Relaxed structures: KOs2S6

Hydrostatic pressure was applied to KOs2S6. The atoms and the lattice relaxed at each pressure.

KOs2S6 (Fd-3m), unstable to distortion according to a learned potential, relaxed in r2SCAN (VASP):
{"group": "Fd-3m", "origin": 2, "cell": {"a": 11.958}, "sites": [["K", "8b", 0.125, 0.125, 0.625], ["Os", "16c", 0, 0, 0], ["S", "48f", 0.0816, 0.375, 0.375]]}

KOs2S6 (Fd-3m), unstable to distortion according to a learned potential, relaxed in PBEsol (SIESTA):
{"group": "Fd-3m", "origin": 2, "cell": {"a": 11.857}, "sites": [["K", "8b", 0.125, 0.125, 0.625], ["Os", "16c", 0, 0, 0], ["S", "48f", 0.0838, 0.375, 0.375]]}

KOs2S6 (Fd-3m), at 2 GPa, relaxed in r2SCAN (VASP):
{"group": "Fd-3m", "origin": 2, "cell": {"a": 11.806}, "sites": [["K", "8b", 0.125, 0.125, 0.625], ["Os", "16c", 0, 0, 0], ["S", "48f", 0.0853, 0.375, 0.375]]}

KOs2S6 (Fd-3m), at 2 GPa, relaxed in PBE (Quantum ESPRESSO):
{"group": "Fd-3m", "origin": 2, "cell": {"a": 11.843}, "sites": [["K", "8b", 0.125, 0.125, 0.625], ["Os", "16c", 0, 0, 0], ["S", "48f", 0.0855, 0.375, 0.375]]}

KOs2S6 (Fd-3m), at 2 GPa, relaxed in PBEsol (SIESTA):
{"group": "Fd-3m", "origin": 2, "cell": {"a": 11.707}, "sites": [["K", "8b", 0.125, 0.125, 0.625], ["Os", "16c", 0, 0, 0], ["S", "48f", 0.0877, 0.375, 0.375]]}

KOs2S6 (Fd-3m), at 4 GPa, relaxed in r2SCAN (VASP):
{"group": "Fd-3m", "origin": 2, "cell": {"a": 11.67}, "sites": [["K", "8b", 0.125, 0.125, 0.625], ["Os", "16c", 0, 0, 0], ["S", "48f", 0.0886, 0.375, 0.375]]}

KOs2S6 (Fd-3m), at 4 GPa, relaxed in PBE (Quantum ESPRESSO):
{"group": "Fd-3m", "origin": 2, "cell": {"a": 11.692}, "sites": [["K", "8b", 0.125, 0.125, 0.625], ["Os", "16c", 0, 0, 0], ["S", "48f", 0.0894, 0.375, 0.375]]}

KOs2S6 (Fd-3m), at 4 GPa, relaxed in PBEsol (SIESTA):
{"group": "Fd-3m", "origin": 2, "cell": {"a": 11.572}, "sites": [["K", "8b", 0.125, 0.125, 0.625], ["Os", "16c", 0, 0, 0], ["S", "48f", 0.0912, 0.375, 0.375]]}

KOs2S6 (Fd-3m), at 8 GPa, relaxed in r2SCAN (VASP):
{"group": "Fd-3m", "origin": 2, "cell": {"a": 11.439}, "sites": [["K", "8b", 0.125, 0.125, 0.625], ["Os", "16c", 0, 0, 0], ["S", "48f", 0.0944, 0.375, 0.375]]}

KOs2S6 (Fd-3m), at 8 GPa, relaxed in PBE (Quantum ESPRESSO):
{"group": "Fd-3m", "origin": 2, "cell": {"a": 11.443}, "sites": [["K", "8b", 0.125, 0.125, 0.625], ["Os", "16c", 0, 0, 0], ["S", "48f", 0.0957, 0.375, 0.375]]}

KOs2S6 (Fd-3m), at 8 GPa, relaxed in PBEsol (SIESTA):
{"group": "Fd-3m", "origin": 2, "cell": {"a": 11.341}, "sites": [["K", "8b", 0.125, 0.125, 0.625], ["Os", "16c", 0, 0, 0], ["S", "48f", 0.0976, 0.375, 0.375]]}
